CaPt2BiSb (P21/m)

CaPt2BiSb was modelled from BaAu2BiSb (P21/m) by replacing Au by Pt, then replacing Ba by Ca.

How was it computed?
VASP relaxed the cell in r2SCAN, with PBE PAW potentials (Ca_sv, Sb, Pt, Bi_d), a 520 eV cutoff, Gaussian smearing of 0.1 eV. A copy was also relaxed with PBEsol (VASP) and the machine-learned potential PET-MAD-S 1.6.

Computing times, on virtual CPUs of a shared Intel Xeon server
Method | k-points | One run
r2SCAN (VASP) | 6×7×3 | not given
r2SCAN (GPAW) | 6×7×3 | 4.5 min on 8 CPUs
PBEsol (VASP) | 6×7×3 | not given
mBEEF (VASP) | 6×7×3 | not given
PET-MAD-S 1.6 | n/a | under 1 s on 1 CPU
One run is the wall time to compute the 10-atom cell from scratch, at fixed geometry with those k-points, plus any analysis of its bands, orbitals and charges, which differs between methods.

The density of states is a broadened average over interpolated bands, and can be 20% or more from the value at the Fermi level itself.

Where are the atoms?
The crystal is monoclinic, P21/m (No. 11), with a = 4.990 Å, b = 4.575 Å, c = 10.563 Å, β = 98.7°. Its sites are Sb 2e (0.707, 1/4, 0.1110); Ca 2e (0.300, 3/4, 0.2239); Pt 2e (0.695, 1/4, 0.3546), 2e (0.178, 1/4, 0.9993); Bi 2e (0.239, 1/4, 0.4841).

What does the calculation predict?
Method | Formation energy (eV/atom) | Volume per atom (Å³) | Bulk modulus (GPa) | Density of states within 0.4 eV of E_F (states/eV per atom)
r2SCAN | −0.697 | 23.83 | n/a | 0.43
PBEsol | −0.630 | 23.38 | n/a | 0.45
PET-MAD-S 1.6 | −0.714 | 23.77 | 82 | n/a

It has no band gap in r2SCAN.

What is known of its stability?
At 0 K, PET-MAD-S 1.6 finds no imaginary vibration in a supercell of 40 atoms.